Orthorhombic Nb3W3Mo2 from first principles

Nb3W3Mo2 was derived from Ta3W3Mo2 (Cmm2; itself made from W by substitution) by replacing Ta by Nb.

How was it computed?
r2SCAN: meta-GGA DFT (our DFT code), gave the structure
HSE06: hybrid DFT (our DFT code), relaxed for itself
PBEsol: plane-wave DFT (Quantum ESPRESSO), relaxed for itself
MACE-MPA-0: machine-learned potential, relaxed for itself

Computing times, on virtual CPUs of a shared Intel Xeon server
Method | k-points | One run
r2SCAN (our DFT code) | 14×14×2 | 2.9 min on 2 CPUs
r2SCAN (VASP) | 14×14×2 | not given
PBEsol (Quantum ESPRESSO) | 14×14×2 | not given
r2SCAN+SOC (our DFT code) | 14×14×2 | 6.8 min on 2 CPUs
HSE06 (our DFT code) | 11×11×2 | 2.6 min on 6 CPUs
HSEsol (our DFT code) | 11×11×2 | 2.2 min on 6 CPUs
MACE-MPA-0 | n/a | under 1 s on 1 CPU
One run is the wall time to compute the 8-atom cell from scratch, at fixed geometry with those k-points, plus any analysis of its bands, orbitals and charges, which differs between methods.

HSE06 tends to make a metal's bands too wide and its moments too large, so a GGA is often nearer to measurement. The density of states is a broadened average over interpolated bands, and can be 20% or more from the value at the Fermi level itself.

Where are the atoms?
Orthorhombic, Cmm2 (No. 35), with a = 3.200 Å, b = 4.532 Å, c = 18.219 Å
Mo 2a (0, 0, 0.9965), 2a (0, 0, 0.7455)
Nb 2b (0, 1/2, 0.1214), 2a (0, 0, 0.2555), 2b (0, 1/2, 0.8712)
W 2b (0, 1/2, 0.3820), 2a (0, 0, 0.5032), 2b (0, 1/2, 0.6248)

What is known of its stability?
At 0 K, MACE-MPA-0 finds no imaginary vibration in a supercell of 32 atoms.

What does the calculation predict?
Formation energy (eV/atom): r2SCAN gives −0.045, HSE06 gives −0.046, PBEsol gives −0.049, MACE-MPA-0 gives −0.043
Volume per atom (Å³): r2SCAN gives 16.52, HSE06 gives 16.33, PBEsol gives 16.15, MACE-MPA-0 gives 16.68
Bulk modulus (GPa): MACE-MPA-0 gives 277
Density of states at E_F (states/eV per atom): r2SCAN gives 0.56, HSE06 gives 0.49, PBEsol gives 0.57

It has no band gap in r2SCAN, and the states at the Fermi level are mainly Nb d, Mo d and W d. It has none in HSE06 or HSEsol either.